Relaxed structures: AgAu5Cu

In AgAu5Cu, every Au atom was replaced by Li, In or Hg. Each began in the structure of AgAu5Cu, and the atoms and the lattice relaxed within its symmetry.

AgAu5Cu (Imm2), relaxed in PBEsol:
{"group": "Imm2", "cell": {"a": 2.875, "b": 3.908, "c": 20.228}, "sites": [["Ag", "2a", 0, 0, 0.2869], ["Au", "2a", 0, 0, 0.1393], ["Au", "2a", 0, 0, 0.4333], ["Au", "2a", 0, 0, 0.5665], ["Au", "2a", 0, 0, 0.714], ["Au", "2a", 0, 0, 0.8603], ["Cu", "2a", 0, 0, 0.9997]]}

Li5AgCu (Imm2), relaxed in HSE06 (doubtful: it relaxed to a cell whose proportions differ from the given one's by over 8%):
{"group": "Imm2", "cell": {"a": 2.921, "b": 3.872, "c": 20.212}, "sites": [["Ag", "2a", 0, 0, 0.2887], ["Cu", "2a", 0, 0, 0.9982], ["Li", "2a", 0, 0, 0.1393], ["Li", "2a", 0, 0, 0.433], ["Li", "2a", 0, 0, 0.5598], ["Li", "2a", 0, 0, 0.7218], ["Li", "2a", 0, 0, 0.8593]]}

AgHg5Cu (I4mm), unstable to distortion according to a learned potential, relaxed in r2SCAN:
{"group": "I4mm", "cell": {"a": 3.084, "c": 30.627}, "sites": [["Ag", "2a", 0, 0, 0.7098], ["Cu", "2a", 0, 0, 0.0027], ["Hg", "2a", 0, 0, 0.1418], ["Hg", "2a", 0, 0, 0.2787], ["Hg", "2a", 0, 0, 0.4459], ["Hg", "2a", 0, 0, 0.5593], ["Hg", "2a", 0, 0, 0.8619]]}

AgHg5Cu (I4mm), unstable to distortion according to a learned potential, relaxed in HSE06:
{"group": "I4mm", "cell": {"a": 3.117, "c": 29.945}, "sites": [["Ag", "2a", 0, 0, 0.2892], ["Cu", "2a", 0, 0, 0.998], ["Hg", "2a", 0, 0, 0.1384], ["Hg", "2a", 0, 0, 0.4398], ["Hg", "2a", 0, 0, 0.557], ["Hg", "2a", 0, 0, 0.7191], ["Hg", "2a", 0, 0, 0.8585]]}

AgHg5Cu (Imm2), held on the lattice of AgAu5Cu, relaxed in PBEsol:
{"group": "Imm2", "cell": {"a": 2.875, "b": 3.908, "c": 20.229}, "sites": [["Ag", "2a", 0, 0, 0.2873], ["Cu", "2a", 0, 0, 0.9992], ["Hg", "2a", 0, 0, 0.1395], ["Hg", "2a", 0, 0, 0.4326], ["Hg", "2a", 0, 0, 0.5644], ["Hg", "2a", 0, 0, 0.7175], ["Hg", "2a", 0, 0, 0.8594]]}

AgHg5Cu (Imm2), held on the lattice of AgAu5Cu, relaxed in r2SCAN:
{"group": "Imm2", "cell": {"a": 2.912, "b": 3.914, "c": 20.547}, "sites": [["Ag", "2a", 0, 0, 0.2875], ["Cu", "2a", 0, 0, 0.9992], ["Hg", "2a", 0, 0, 0.1393], ["Hg", "2a", 0, 0, 0.433], ["Hg", "2a", 0, 0, 0.5639], ["Hg", "2a", 0, 0, 0.7177], ["Hg", "2a", 0, 0, 0.8594]]}

AgHg5Cu (Imm2), held on the lattice of AgAu5Cu, relaxed in HSE06:
{"group": "Imm2", "cell": {"a": 2.931, "b": 3.939, "c": 20.475}, "sites": [["Ag", "2a", 0, 0, 0.2873], ["Cu", "2a", 0, 0, 0.9991], ["Hg", "2a", 0, 0, 0.1396], ["Hg", "2a", 0, 0, 0.4324], ["Hg", "2a", 0, 0, 0.5644], ["Hg", "2a", 0, 0, 0.7176], ["Hg", "2a", 0, 0, 0.8596]]}
